In6As5Sb (P3m1)

The starting structure is that of InAs (F-43m), with 1/6 of the As replaced by Sb in one ordered arrangement.

PBEsol: plane-wave DFT (VASP), gave the structure
PBE0: hybrid DFT (VASP), at the PBEsol geometry
PET-OMat-S: machine-learned potential, relaxed for itself

Computing times, on virtual CPUs of a shared server
Method | k-points | One run
PBEsol (VASP) | 7×7×1 | 4.9 min on 1 CPU
r2SCAN (VASP) | 7×7×1 | 15 min on 6 CPUs
PBE0 (VASP) | 4×4×1 | 4.9 min on 12 CPUs
PET-OMat-S | n/a | under 1 s on 1 CPU
One run is the wall time to compute the 12-atom cell from scratch, at fixed geometry with those k-points, plus any analysis of its bands, orbitals and charges, which differs between methods.

data_In6As5Sb
_symmetry_space_group_name_H-M 'P3m1'
_symmetry_Int_Tables_number 156
_cell_length_a 4.357
_cell_length_b 4.357
_cell_length_c 21.374
_cell_angle_alpha 90
_cell_angle_beta 90
_cell_angle_gamma 120
loop_
_atom_site_label
_atom_site_fract_x
_atom_site_fract_y
_atom_site_fract_z
As1 0 0 0.0068
As2 0.3333 0.6667 0.1701
As3 0.6667 0.3333 0.3335
As4 0 0 0.4968
As5 0.3333 0.6667 0.6602
In1 0.3333 0.6667 0.0467
In2 0.6667 0.3333 0.21
In3 0 0 0.3733
In4 0.3333 0.6667 0.5365
In5 0.6667 0.3333 0.7001
In6 0 0 0.8841
Sb1 0.6667 0.3333 0.8319

Property | Method and value
Band gap (eV) | PBEsol gives 0.00, PBE0 gives 0.56
Formation energy (eV/atom) | PBEsol gives −0.162, PET-OMat-S gives −0.203
Volume per atom (Å³) | PBEsol gives 29.29, PET-OMat-S gives 30.77
Bulk modulus (GPa) | PBEsol gives 53, PET-OMat-S gives 46
Highest TO phonon at Γ (cm⁻¹) | PBEsol gives 222, PET-OMat-S gives 207

It has no band gap in PBEsol.

At 0 K, PBEsol finds no imaginary vibration at the zone centre.